Relaxed structures: Al2Te2BrI

In Al2Te2BrI, one Te atom in 12 (site 1 of 2) was replaced by P, As or Bi. All runs used one cell of 36 atoms, in which the atoms and the lattice relaxed.

Al2Te2BrI (Cm), relaxed in r2SCAN+D3(BJ) (our DFT code):
{"group": "Cm", "cell": {"a": 15.492, "b": 4.108, "c": 7.334, "beta": 116.41}, "sites": [["Al", "2a", 0.3549, 0, 0.1174], ["Al", "2a", 0.4961, 0.5, 0.0045], ["Br", "2a", 0.056, 0, 0.7729], ["I", "2a", 0.2941, 0, 0.3792], ["Te", "2a", 0.0458, 0.5, 0.262], ["Te", "2a", 0.304, 0.5, 0.8607]]}

Al2Te2BrI (Cm), relaxed in rVV10 (our DFT code):
{"group": "Cm", "cell": {"a": 15.449, "b": 4.162, "c": 7.264, "beta": 116.97}, "sites": [["Al", "2a", 0.3537, 0, 0.1202], ["Al", "2a", 0.4967, 0.5, 0.0003], ["Br", "2a", 0.0575, 0, 0.7628], ["I", "2a", 0.2941, 0, 0.3913], ["Te", "2a", 0.0485, 0.5, 0.2658], ["Te", "2a", 0.3005, 0.5, 0.8561]]}

Al2Te2BrI (Cm), relaxed in LDA (CP2K):
{"group": "Cm", "cell": {"a": 15.062, "b": 4.062, "c": 7.147, "beta": 116.25}, "sites": [["Al", "2a", 0.3531, 0, 0.1188], ["Al", "2a", 0.4975, 0.5, 0.0022], ["Br", "2a", 0.0596, 0, 0.7648], ["I", "2a", 0.2915, 0, 0.389], ["Te", "2a", 0.0477, 0.5, 0.2658], ["Te", "2a", 0.3014, 0.5, 0.856]]}

P substituting for Te (site 1 of 2) in Al2Te2BrI (Cm), 1 in 12, relaxed in r2SCAN+D3(BJ) (our DFT code):
36
Lattice="-5.4524 6.1204 -5.5969 5.4524 6.1204 5.5969 9.6789 6.1204 -8.412" pbc="T T T"
Te 7.015 10.214 -8.832
Te 7.015 14.268 -8.832
Br 3.441 8.163 -8.747
Br 3.43 12.241 -8.74
Al 9.631 6.12 -8.341
Al 9.697 10.35 -8.319
Al 9.697 14.131 -8.319
Te -0.589 8.16 -7.452
Al 7.238 8.175 -7.184
Al 7.238 16.307 -7.184
Al 7.364 12.241 -7.126
Al 2.046 8.162 -6.96
P 9.706 12.241 -6.949
Te 9.846 8.2 -6.685
Te 9.846 16.281 -6.685
Al -0.341 6.12 -5.774
Al -0.364 10.201 -5.774
Te 2.267 6.12 -5.271
Te 2.248 10.202 -5.263
I 5.765 4.082 -5.171
I 5.765 8.158 -5.171
I 5.811 12.241 -5.165
I -1.803 6.12 -3.761
Te 12.444 12.241 -3.253
Br 8.893 10.198 -3.15
Te 4.854 6.12 -1.857
Te 4.864 10.201 -1.855
Br 1.329 4.044 -1.765
Br 1.329 8.197 -1.765
Br 1.317 12.241 -1.746
Al 7.486 6.12 -1.359
Al 7.499 10.199 -1.363
Al 5.089 8.16 -0.177
Te 7.7 8.159 0.334
I 3.585 4.108 1.81
I 3.585 8.133 1.81

P substituting for Te (site 1 of 2) in Al2Te2BrI (Cm), 1 in 12, relaxed in rVV10 (our DFT code):
36
Lattice="-5.4044 6.1984 -5.4906 5.4044 6.1984 5.4906 9.7091 6.1984 -8.3647" pbc="T T T"
Te 7.014 10.35 -8.788
Te 7.014 14.443 -8.788
Br 3.528 8.259 -8.729
Br 3.516 12.397 -8.726
Al 9.676 6.198 -8.322
Al 9.74 10.509 -8.279
Al 9.74 14.284 -8.279
Te -0.578 8.265 -7.378
Al 7.233 8.281 -7.124
Al 7.408 12.397 -7.053
Al 7.233 16.512 -7.124
Al 2.105 8.264 -6.915
P 9.774 12.397 -6.862
Te 9.883 8.306 -6.637
Te 9.883 16.488 -6.637
Al -0.326 6.198 -5.678
Al -0.343 10.331 -5.674
Te 2.323 6.198 -5.195
Te 2.313 10.332 -5.193
I 5.756 4.135 -5.068
I 5.756 8.262 -5.068
I 5.809 12.397 -5.074
I -1.809 6.198 -3.634
Te 12.391 12.397 -3.323
Br 8.933 10.336 -3.238
Te 4.817 6.198 -1.886
Te 4.827 10.33 -1.887
Br 1.363 4.104 -1.807
Br 1.363 8.293 -1.807
Br 1.359 12.397 -1.804
Al 7.498 6.198 -1.424
Al 7.509 10.331 -1.424
Al 5.061 8.264 -0.184
Te 7.717 8.263 0.298
I 3.545 4.162 1.84
I 3.545 8.235 1.84

P substituting for Te (site 1 of 2) in Al2Te2BrI (Cm), 1 in 12, relaxed in LDA (CP2K):
36
Lattice="-5.3025 6.0246 -5.4517 5.3025 6.0246 5.4517 9.4359 6.0246 -8.2163" pbc="T T T"
Te 6.823 10.071 -8.655
Te 6.823 14.027 -8.655
Br 3.412 8.026 -8.609
Br 3.391 12.049 -8.611
Al 9.418 6.025 -8.158
Al 9.474 10.228 -8.105
Al 9.474 13.87 -8.105
Te -0.597 8.034 -7.308
Al 7.038 8.055 -7.012
Al 7.038 16.043 -7.012
Al 7.24 12.049 -6.927
Al 2.022 8.033 -6.816
P 9.553 12.049 -6.66
Te 9.615 8.072 -6.494
Te 9.615 16.026 -6.494
Al -0.36 6.025 -5.631
Al -0.376 10.04 -5.622
Te 2.224 6.025 -5.117
Te 2.216 10.043 -5.117
I 5.556 4.018 -5.001
I 5.556 8.031 -5.001
I 5.613 12.049 -5.01
I -1.814 6.025 -3.61
Br 8.714 10.048 -3.157
Te 12.098 12.049 -3.229
Te 4.689 6.025 -1.85
Te 4.705 10.039 -1.857
Br 1.341 3.993 -1.761
Br 1.341 8.056 -1.761
Br 1.343 12.049 -1.768
Al 7.307 6.025 -1.368
Al 7.324 10.041 -1.365
Al 4.927 8.034 -0.171
Te 7.518 8.03 0.335
I 3.437 4.049 1.828
I 3.437 8.001 1.828

As substituting for Te (site 1 of 2) in Al2Te2BrI (Cm), 1 in 12, relaxed in r2SCAN+D3(BJ) (our DFT code):
36
Lattice="-5.4562 6.1404 -5.5902 5.4562 6.1404 5.5902 9.6941 6.1404 -8.4102" pbc="T T T"
Te 7.045 10.254 -8.817
Te 7.045 14.308 -8.817
Br 3.441 8.191 -8.75
Br 3.432 12.281 -8.735
Al 9.642 6.14 -8.353
Al 9.731 10.342 -8.32
Al 9.731 14.22 -8.32
Te -0.59 8.186 -7.446
Al 7.255 8.196 -7.183
Al 7.255 16.366 -7.183
Al 7.332 12.281 -7.096
Al 2.046 8.189 -6.962
As 9.774 12.281 -6.854
Te 9.864 8.203 -6.686
Te 9.864 16.359 -6.686
Al -0.335 6.14 -5.774
Al -0.364 10.233 -5.774
Te 2.274 6.14 -5.281
Te 2.247 10.233 -5.267
I 5.779 4.096 -5.175
I 5.779 8.185 -5.175
I 5.767 12.281 -5.153
I -1.792 6.14 -3.758
Te 12.458 12.281 -3.262
Br 8.898 10.23 -3.159
Te 4.855 6.14 -1.856
Te 4.866 10.235 -1.856
Br 1.332 4.034 -1.78
Br 1.332 8.247 -1.78
Br 1.314 12.281 -1.758
Al 7.489 6.14 -1.363
Al 7.502 10.232 -1.372
Al 5.092 8.188 -0.184
Te 7.704 8.188 0.323
I 3.59 4.116 1.807
I 3.59 8.165 1.807

As substituting for Te (site 1 of 2) in Al2Te2BrI (Cm), 1 in 12, relaxed in rVV10 (our DFT code):
36
Lattice="-5.4122 6.2158 -5.4869 5.4122 6.2158 5.4869 9.7232 6.2158 -8.3596" pbc="T T T"
Te 7.038 10.387 -8.773
Te 7.038 14.476 -8.773
Br 3.525 8.284 -8.733
Br 3.513 12.432 -8.725
Al 9.686 6.216 -8.332
Al 9.769 10.499 -8.279
Al 9.769 14.364 -8.279
Te -0.582 8.289 -7.374
Al 7.252 8.302 -7.122
Al 7.252 16.561 -7.122
Al 7.383 12.432 -7.019
Al 2.102 8.288 -6.918
As 9.861 12.432 -6.737
Te 9.901 8.304 -6.637
Te 9.901 16.559 -6.637
Al -0.324 6.216 -5.679
Al -0.346 10.358 -5.674
Te 2.326 6.216 -5.204
Te 2.31 10.36 -5.199
I 5.765 4.146 -5.072
I 5.765 8.285 -5.072
I 5.76 12.432 -5.063
I -1.802 6.216 -3.631
Te 12.407 12.432 -3.326
Br 8.937 10.363 -3.246
Te 4.817 6.216 -1.882
Te 4.83 10.359 -1.887
Br 1.366 4.092 -1.824
Br 1.366 8.339 -1.824
Br 1.358 12.432 -1.816
Al 7.5 6.216 -1.428
Al 7.514 10.36 -1.431
Al 5.066 8.29 -0.187
Te 7.722 8.287 0.288
I 3.556 4.164 1.844
I 3.556 8.267 1.844

As substituting for Te (site 1 of 2) in Al2Te2BrI (Cm), 1 in 12, relaxed in LDA (CP2K):
36
Lattice="-5.3102 6.0352 -5.446 5.3102 6.0352 5.446 9.4558 6.0352 -8.2139" pbc="T T T"
Br 3.415 8.04 -8.611
Te 6.846 10.097 -8.645
Br 3.392 12.07 -8.609
Te 6.846 14.044 -8.645
Al 9.436 6.035 -8.17
Al 9.497 10.225 -8.111
Al 9.497 13.916 -8.111
Te -0.596 8.05 -7.304
Al 7.058 8.067 -7.01
Al 7.058 16.074 -7.01
Al 7.227 12.07 -6.893
Al 2.025 8.048 -6.818
Te 9.637 8.072 -6.498
As 9.631 12.07 -6.539
Te 9.637 16.069 -6.498
Al -0.353 6.035 -5.632
Al -0.371 10.056 -5.62
Te 2.231 6.035 -5.123
Te 2.22 10.059 -5.119
I 5.571 4.026 -5.008
I 5.571 8.044 -5.008
I 5.572 12.07 -5.007
I -1.811 6.035 -3.613
Br 8.725 10.065 -3.165
Te 12.124 12.07 -3.237
Te 4.714 10.056 -1.858
Br 1.337 3.983 -1.775
Te 4.696 6.035 -1.847
Br 1.337 8.088 -1.775
Br 1.343 12.07 -1.78
Al 7.317 6.035 -1.37
Al 7.335 10.058 -1.372
Al 4.939 8.05 -0.174
Te 7.53 8.046 0.327
I 3.447 4.045 1.826
I 3.447 8.025 1.826

Bi substituting for Te (site 1 of 2) in Al2Te2BrI (Cm), 1 in 12, relaxed in r2SCAN+D3(BJ) (our DFT code):
36
Lattice="-5.603 6.0686 -5.7212 5.603 6.0686 5.7212 9.7621 6.0686 -8.4158" pbc="T T T"
Te 7.05 10.163 -8.855
Te 7.05 14.112 -8.855
Br 3.387 8.094 -8.822
Br 3.361 12.137 -8.847
Al 9.738 6.069 -8.363
Al 9.689 10.252 -8.429
Al 9.689 14.023 -8.429
Te -0.65 8.093 -7.552
Al 7.34 8.131 -7.183
Al 7.34 16.143 -7.183
Al 1.98 8.091 -7.041
Al 7.381 12.137 -7.02
Te 9.949 8.162 -6.685
Te 9.949 16.113 -6.685
Bi 10.042 12.137 -6.378
Al -0.401 6.069 -5.862
Al -0.4 10.112 -5.858
Te 2.211 6.069 -5.341
Te 2.208 10.114 -5.343
I 5.821 4.046 -5.216
I 5.821 8.092 -5.216
I 5.633 12.137 -5.225
I -1.886 6.069 -3.865
Br 8.99 10.111 -3.101
Te 12.723 12.137 -3.137
Br 1.305 4.025 -1.817
Te 4.949 6.069 -1.822
Br 1.305 8.113 -1.817
Te 4.953 10.113 -1.831
Br 1.36 12.137 -1.741
Al 7.589 6.069 -1.325
Al 7.583 10.115 -1.32
Al 5.203 8.094 -0.137
Te 7.811 8.092 0.378
I 3.734 4.042 1.874
I 3.734 8.096 1.874

Bi substituting for Te (site 1 of 2) in Al2Te2BrI (Cm), 1 in 12, relaxed in rVV10 (our DFT code):
36
Lattice="-5.5531 6.1525 -5.6305 5.5531 6.1525 5.6305 9.7555 6.1525 -8.361" pbc="T T T"
Br 3.456 8.21 -8.806
Te 7.013 10.303 -8.8
Br 3.428 12.305 -8.835
Te 7.013 14.307 -8.8
Al 9.702 10.386 -8.408
Al 9.702 14.224 -8.408
Al 9.747 6.152 -8.333
Te -0.659 8.204 -7.483
Al 7.315 8.245 -7.106
Al 7.315 16.365 -7.106
Al 2.019 8.202 -6.999
Al 7.378 12.305 -6.936
Te 9.965 8.268 -6.629
Te 9.965 16.342 -6.629
Bi 10.088 12.305 -6.334
Al -0.399 6.152 -5.773
Al -0.4 10.252 -5.77
Te 2.256 6.152 -5.273
Te 2.25 10.256 -5.278
I 5.778 4.102 -5.102
I 5.778 8.203 -5.102
I 5.611 12.305 -5.102
I -1.889 6.152 -3.73
Br 9.009 10.248 -3.176
Te 12.633 12.305 -3.168
Br 1.356 4.063 -1.879
Br 1.356 8.242 -1.879
Te 4.894 10.253 -1.853
Te 4.885 6.152 -1.846
Br 1.395 12.305 -1.799
Al 7.575 6.152 -1.379
Al 7.572 10.255 -1.368
Al 5.153 8.206 -0.14
Te 7.803 8.201 0.353
I 3.687 4.092 1.923
I 3.687 8.213 1.923

Bi substituting for Te (site 1 of 2) in Al2Te2BrI (Cm), 1 in 12, relaxed in LDA (CP2K):
36
Lattice="-5.4641 5.9946 -5.5922 5.4641 5.9946 5.5922 9.4849 5.9946 -8.1915" pbc="T T T"
Al 4.022 11.989 -13.749
Br 3.346 8.001 -8.673
Br 3.313 11.989 -8.7
Te 6.816 10.041 -8.637
Te 6.816 13.937 -8.637
Al 9.443 10.131 -8.216
Al 9.443 13.847 -8.216
Te -0.678 7.995 -7.396
Al 7.11 8.031 -6.97
Al 7.11 15.947 -6.97
Al 1.935 7.992 -6.892
Al 7.165 11.989 -6.807
Te 9.697 8.059 -6.483
Te 9.697 15.92 -6.483
Bi 9.796 11.989 -6.198
Al -0.428 5.995 -5.71
Al -0.429 9.986 -5.701
Te 2.161 5.995 -5.192
Te 2.157 9.99 -5.193
I 5.586 3.998 -5.007
I 5.586 7.991 -5.007
I 5.416 11.989 -5.012
I -1.903 5.995 -3.703
Br 8.81 9.983 -3.081
Te 12.347 11.989 -3.052
Br 1.334 3.961 -1.835
Te 4.777 5.995 -1.789
Br 1.334 8.028 -1.835
Te 4.786 9.989 -1.803
Br 1.384 11.989 -1.766
Al 7.403 5.995 -1.304
Al 7.4 9.991 -1.3
Al 5.035 7.997 -0.109
Te 7.622 7.993 0.4
I 3.582 3.985 1.916
I 3.582 8.004 1.916
